Relaxed structures from a DFT study of interstitial C in InSb (F-43m)

They can include metastable forms and reference structures, such as a clean host or a free molecule. Learned potentials proposed many of the starting structures, and made any amorphous part.

A periodic cell (1 C, 27 In and 27 Sb atoms, charge -2), relaxed in HSE06:
55
Lattice="9.7811 0 -9.7811 0 9.7811 -9.7811 9.7811 9.7811 0" pbc="T T T"
In 10.059 10.164 -19.11
Sb 15.025 14.896 -18.134
Sb 18.063 18.096 -17.857
Sb 12.521 12.782 -17.557
C 11.05 11.167 -17.436
In 12.527 9.854 -16.412
In 9.71 12.544 -16.323
In 19.494 16.246 -16.267
In 16.141 19.388 -16.231
Sb 14.51 11.419 -14.88
Sb 14.408 17.64 -14.84
Sb 11.155 14.549 -14.663
Sb 17.873 14.593 -14.666
Sb 11.306 8.099 -14.604
Sb 7.996 11.233 -14.575
In 16.255 9.966 -13.124
In 12.969 13.039 -13.128
In 16.188 16.273 -13.107
In 13.052 19.432 -13.102
In 9.669 9.661 -12.917
In 9.825 16.374 -12.94
Sb 11.481 4.968 -11.551
Sb 5.003 11.318 -11.575
Sb 14.723 8.24 -11.467
Sb 11.389 11.359 -11.436
Sb 14.611 14.61 -11.428
Sb 8.184 14.708 -11.389
Sb 8.044 7.992 -11.338
Sb 18.046 11.398 -11.309
Sb 11.384 18.103 -11.244
In 6.539 3.262 -9.796
In 9.791 6.383 -9.763
In 13.03 9.748 -9.783
In 9.791 13.009 -9.786
In 13.032 16.308 -9.804
In 6.455 9.72 -9.733
Sb 11.4 8.073 -8.179
Sb 8.168 11.344 -8.173
Sb 14.683 11.37 -8.151
Sb 8.207 4.754 -8.066
Sb 4.729 8.213 -8.078
Sb 11.397 14.667 -8.146
In 12.772 5.977 -6.85
In 6.546 6.556 -6.551
In 6.491 13.036 -6.639
In 9.792 9.716 -6.516
In 13.042 13.013 -6.534
Sb 4.914 4.897 -4.936
Sb 11.422 11.372 -4.895
Sb 8.138 8.174 -4.834
In 6.568 3.305 -3.279
In 3.329 6.598 -3.333
In 0.019 3.244 -3.247
In 3.692 3.547 -0.43
In 6.776 6.824 -0.091

A periodic cell (1 C, 27 In and 27 Sb atoms, charge -4), relaxed in HSE06:
55
Lattice="9.7811 0 -9.7811 0 9.7811 -9.7811 9.7811 9.7811 0" pbc="T T T"
In 10.031 10.231 -19.216
Sb 15.037 14.969 -18.086
Sb 18.102 18.129 -17.806
Sb 12.412 12.796 -17.557
C 10.956 11.198 -17.463
In 12.238 9.636 -16.584
In 9.562 12.447 -16.322
In 19.505 16.241 -16.198
In 16.101 19.366 -16.217
Sb 14.159 11.651 -15.33
Sb 14.39 17.58 -14.825
Sb 17.901 14.543 -14.619
Sb 11.002 14.553 -14.64
Sb 11.304 8.078 -14.488
Sb 7.937 11.196 -14.497
In 16.027 10.174 -13.395
In 12.939 13.119 -13.192
In 16.207 16.242 -13.079
In 13.058 19.418 -13.083
In 9.673 9.67 -12.857
Sb 5.12 11.24 -11.581
Sb 11.616 4.842 -11.473
Sb 14.781 8.315 -11.511
Sb 17.989 11.316 -11.382
Sb 11.441 11.39 -11.432
Sb 14.627 14.587 -11.398
Sb 8.121 7.927 -11.307
Sb 8.209 14.732 -11.342
Sb 11.408 18.085 -11.21
In 3.913 13.247 -10.137
In 16.575 6.894 -9.857
In 6.64 3.272 -9.792
In 9.877 6.29 -9.796
In 13.074 9.746 -9.785
In 9.863 13.033 -9.762
In 3.37 6.6 -9.724
In 6.526 9.638 -9.719
Sb 11.415 8.066 -8.193
Sb 8.239 11.334 -8.184
Sb 14.709 11.4 -8.141
Sb 11.441 14.72 -8.107
Sb 8.316 4.745 -8.043
Sb 4.776 8.336 -7.958
In 12.657 5.901 -6.847
In 6.56 6.53 -6.662
In 6.557 13.05 -6.689
In 3.278 3.238 -6.497
In 9.779 9.647 -6.492
Sb 4.936 4.938 -4.927
Sb 11.433 11.339 -4.897
Sb 8.044 8.203 -4.834
In 6.568 3.376 -3.261
In 0.066 3.196 -3.182
In 3.373 6.573 -3.25
In 9.766 6.673 -3.161

A periodic cell (1 C, 27 In and 27 Sb atoms, charge -3, atomic moments summing to 0.6 μB), relaxed in HSE06:
55
Lattice="9.7811 0 -9.7811 0 9.7811 -9.7811 9.7811 9.7811 0" pbc="T T T"
In 10.071 10.221 -19.177
Sb 15.044 14.959 -18.129
Sb 18.103 18.145 -17.816
C 11.031 11.195 -17.451
Sb 12.504 12.799 -17.519
In 12.402 9.74 -16.482
In 9.626 12.477 -16.324
In 19.511 16.253 -16.235
In 16.111 19.387 -16.221
Sb 14.332 11.574 -15.146
Sb 14.387 17.602 -14.849
Sb 11.055 14.563 -14.675
Sb 17.899 14.586 -14.641
Sb 11.308 8.087 -14.531
Sb 7.96 11.217 -14.526
In 16.111 10.091 -13.282
In 12.922 13.086 -13.182
In 16.181 16.257 -13.097
In 13.044 19.415 -13.101
In 9.652 9.655 -12.879
In 9.785 16.389 -12.926
Sb 5.06 11.262 -11.579
Sb 11.556 4.889 -11.496
Sb 14.754 8.284 -11.491
Sb 11.408 11.368 -11.445
Sb 18.015 11.36 -11.355
Sb 14.606 14.579 -11.429
Sb 8.067 7.945 -11.314
Sb 8.189 14.712 -11.337
Sb 11.393 18.082 -11.23
In 16.594 6.902 -9.859
In 6.591 3.274 -9.795
In 9.829 6.323 -9.78
In 3.307 6.541 -9.779
In 13.048 9.749 -9.79
In 9.828 13 -9.767
In 6.485 9.674 -9.716
Sb 11.398 8.071 -8.198
Sb 8.209 11.319 -8.169
Sb 14.691 11.388 -8.153
Sb 11.415 14.686 -8.129
Sb 8.261 4.746 -8.047
Sb 4.751 8.238 -8.027
In 12.709 5.936 -6.872
In 6.556 13.077 -6.688
In 6.562 6.54 -6.585
In 9.792 9.665 -6.487
In 13.054 13.017 -6.518
Sb 4.92 4.917 -4.922
Sb 11.429 11.358 -4.898
Sb 8.089 8.189 -4.813
In 6.561 3.348 -3.258
In 3.35 6.575 -3.274
In 0.045 3.224 -3.216
In 3.825 3.498 -0.382

A periodic cell (1 C, 27 In and 27 Sb atoms, charge -1, atomic moments summing to 0.5 μB), relaxed in HSE06:
55
Lattice="9.7811 0 -9.7811 0 9.7811 -9.7811 9.7811 9.7811 0" pbc="T T T"
In 13.069 13.025 -19.498
Sb 11.327 11.425 -17.956
Sb 17.932 17.924 -17.936
Sb 14.659 14.684 -17.828
In 13.024 9.834 -16.359
In 16.118 19.29 -16.211
In 15.574 13.953 -15.211
Sb 18.389 14.411 -15.053
Sb 11.458 8.15 -14.709
Sb 8.033 11.312 -14.732
Sb 11.254 14.617 -14.745
Sb 14.507 11.429 -14.552
Sb 14.626 17.427 -14.422
C 15.204 15.451 -13.529
In 7.471 6.361 -13.196
In 9.764 9.772 -13.12
In 16.273 9.794 -13.049
In 12.655 12.865 -12.999
In 6.488 12.982 -13.05
In 13.109 19.379 -12.983
Sb 14.335 14.706 -11.725
Sb 17.89 11.533 -11.518
Sb 11.486 4.885 -11.406
Sb 14.69 8.143 -11.383
Sb 8.222 8.229 -11.354
Sb 4.877 11.361 -11.383
Sb 8.109 14.623 -11.415
Sb 11.231 17.973 -11.443
Sb 11.22 11.283 -11.278
In 16.128 13.207 -10.014
In 13.013 16.433 -9.916
In 9.85 6.535 -9.78
In 19.417 9.873 -9.82
In 13.089 9.818 -9.745
In 6.617 9.917 -9.659
In 9.643 12.987 -9.67
In 6.525 16.261 -9.746
Sb 8.07 4.916 -8.277
Sb 11.563 14.61 -8.323
Sb 4.878 8.197 -8.209
Sb 14.809 11.418 -8.192
Sb 11.365 8.249 -8.148
Sb 7.937 11.673 -7.896
In 0.244 6.564 -6.767
In 9.596 3.231 -6.587
In 6.494 6.54 -6.574
In 12.884 6.543 -6.585
In 9.683 9.91 -6.6
In 13.112 12.981 -6.581
Sb 4.907 4.871 -4.926
Sb 8.107 8.196 -4.946
Sb 11.582 11.247 -4.936
In 0.235 3.141 -3.303
In 3.313 6.523 -3.279
In 9.679 6.49 -3.317

A periodic cell (1 C, 27 In and 27 Sb atoms, charge +3, atomic moments summing to 0.5 μB), relaxed in HSE06:
55
Lattice="9.7811 0 -9.7811 0 9.7811 -9.7811 9.7811 9.7811 0" pbc="T T T"
Sb 14.706 14.639 -18.025
Sb 11.468 11.415 -17.918
Sb 17.922 17.851 -17.924
In 9.843 13.019 -16.293
In 16.24 13.064 -16.28
Sb 11.429 8.105 -14.689
Sb 14.67 11.349 -14.702
Sb 18.004 14.613 -14.741
Sb 8.215 11.425 -14.604
Sb 14.403 17.574 -14.454
Sb 11.784 14.926 -14.44
C 13.477 15.91 -13.506
In 6.824 6.558 -13.069
In 9.807 9.695 -13.057
In 12.941 12.73 -13.013
Sb 14.37 14.916 -11.868
Sb 17.929 11.384 -11.498
Sb 11.439 4.852 -11.44
Sb 14.674 8.101 -11.448
Sb 4.927 11.392 -11.436
Sb 8.192 14.649 -11.442
Sb 8.183 8.204 -11.335
Sb 11.309 11.309 -11.336
Sb 11.307 18.035 -11.329
In 9.82 6.48 -9.857
In 3.175 6.635 -9.771
In 13.066 9.722 -9.844
In 3.278 13.007 -9.83
In 9.741 13.034 -9.752
In 9.693 0.091 -9.672
In 6.503 9.813 -9.74
In 6.87 2.973 -9.457
Sb 11.303 8.238 -8.253
Sb 4.917 8.125 -8.165
Sb 11.448 14.637 -8.207
Sb 8.236 4.962 -8.087
Sb 8.1 11.45 -8.12
Sb 14.617 11.364 -8.143
In 12.998 6.575 -6.868
In 6.701 0.13 -6.612
In 0.071 6.488 -6.555
In 3.276 3.297 -6.512
In 6.506 6.524 -6.494
In 3.264 9.717 -6.538
In 9.736 9.825 -6.526
Sb 4.916 4.873 -4.894
Sb 8.17 8.145 -4.916
Sb 11.43 11.402 -4.941
In 0.052 3.249 -3.287
In 6.528 3.271 -3.26
In 3.266 6.481 -3.287
In 6.494 9.716 -3.29
In 3.155 0.07 -3.164
In 9.768 6.613 -3.189
In 6.543 6.498 -0.071

A periodic cell (1 C, 27 In and 27 Sb atoms, atomic moments summing to 1 μB), relaxed in HSE06:
55
Lattice="9.7811 0 -9.7811 0 9.7811 -9.7811 9.7811 9.7811 0" pbc="T T T"
In 13.017 13.01 -19.545
Sb 14.746 14.521 -17.959
Sb 11.41 11.347 -17.935
Sb 17.938 17.88 -17.935
In 9.796 13.005 -16.324
In 13.24 15.947 -16.102
Sb 14.374 18.805 -14.971
Sb 11.413 8.094 -14.666
Sb 14.678 11.335 -14.666
Sb 17.917 14.595 -14.729
C 14.659 16.797 -14.674
Sb 8.221 11.426 -14.622
Sb 11.383 14.517 -14.598
In 16.102 16.105 -13.235
In 9.741 9.658 -13.014
In 13.011 12.878 -12.98
In 6.531 13.035 -13.032
In 19.506 13.073 -13.025
In 9.791 16.244 -13.04
Sb 8.028 7.977 -11.532
Sb 11.4 4.867 -11.393
Sb 14.684 8.098 -11.396
Sb 11.395 11.243 -11.355
Sb 17.938 11.376 -11.409
Sb 8.182 14.622 -11.382
Sb 14.616 14.586 -11.422
Sb 11.417 17.886 -11.415
Sb 4.941 11.432 -11.337
In 9.799 6.544 -9.762
In 6.547 9.661 -9.82
In 9.793 12.94 -9.77
In 16.321 13.065 -9.832
In 6.522 16.242 -9.775
In 13.052 16.254 -9.783
In 9.779 19.505 -9.79
In 13.055 9.656 -9.69
Sb 8.17 4.865 -8.161
Sb 4.896 8.093 -8.152
Sb 8.207 11.247 -8.167
Sb 14.658 11.48 -8.244
Sb 11.393 14.636 -8.172
Sb 11.569 7.953 -7.993
In 6.711 0.248 -6.714
In 6.581 12.881 -6.551
In 6.541 6.476 -6.518
In 3.264 9.721 -6.519
In 9.873 9.658 -6.51
In 13.041 13.041 -6.524
In 9.785 16.253 -6.511
Sb 4.897 4.863 -4.886
Sb 8.17 8.099 -4.88
Sb 11.315 11.487 -4.907
In 3.264 6.476 -3.241
In 6.538 9.727 -3.246
In 3.071 0.261 -3.078

A periodic cell (27 In and 27 Sb atoms), relaxed in HSE06:
54
Lattice="9.7811 0 -9.7811 0 9.7811 -9.7811 9.7811 9.7811 0" pbc="T T T"
In 9.79 9.783 -19.552
In 13.043 13.043 -19.556
Sb 11.415 11.414 -17.92
Sb 14.667 14.68 -17.929
Sb 17.935 17.934 -17.926
In 6.538 9.788 -16.286
In 13.043 9.779 -16.292
In 16.29 13.049 -16.293
In 9.805 13.054 -16.276
Sb 11.405 8.149 -14.667
Sb 8.165 11.417 -14.659
Sb 14.666 11.415 -14.661
Sb 17.927 14.67 -14.666
Sb 14.684 17.932 -14.658
Sb 11.43 14.683 -14.65
In 6.521 6.511 -13.025
In 13.036 6.515 -13.039
In 3.262 9.782 -13.039
In 9.781 9.776 -13.026
In 16.296 9.784 -13.033
In 6.526 13.045 -13.034
In 13.053 13.047 -13.017
In 19.557 13.037 -13.039
In 9.788 16.313 -13.031
Sb 11.406 4.886 -11.408
Sb 8.146 8.148 -11.399
Sb 14.663 8.15 -11.409
Sb 4.889 11.414 -11.409
Sb 11.409 11.414 -11.4
Sb 17.935 11.405 -11.405
Sb 8.152 14.68 -11.407
Sb 14.695 14.655 -11.386
Sb 11.425 17.931 -11.398
In 3.275 6.509 -9.779
In 9.783 6.519 -9.774
In 16.302 6.528 -9.776
In 6.513 9.782 -9.773
In 13.043 9.786 -9.773
In 9.775 13.045 -9.774
In 6.557 3.242 -9.739
Sb 11.415 14.669 -8.151
Sb 8.167 4.894 -8.127
Sb 4.889 8.147 -8.144
Sb 11.404 8.16 -8.147
Sb 8.14 11.416 -8.148
Sb 14.678 11.405 -8.139
In 3.263 3.258 -6.519
In 6.525 6.525 -6.511
In 13.047 6.535 -6.513
In 9.772 9.79 -6.514
In 9.78 16.296 -6.519
Sb 4.89 4.889 -4.887
Sb 8.151 8.154 -4.879
Sb 11.412 11.411 -4.887
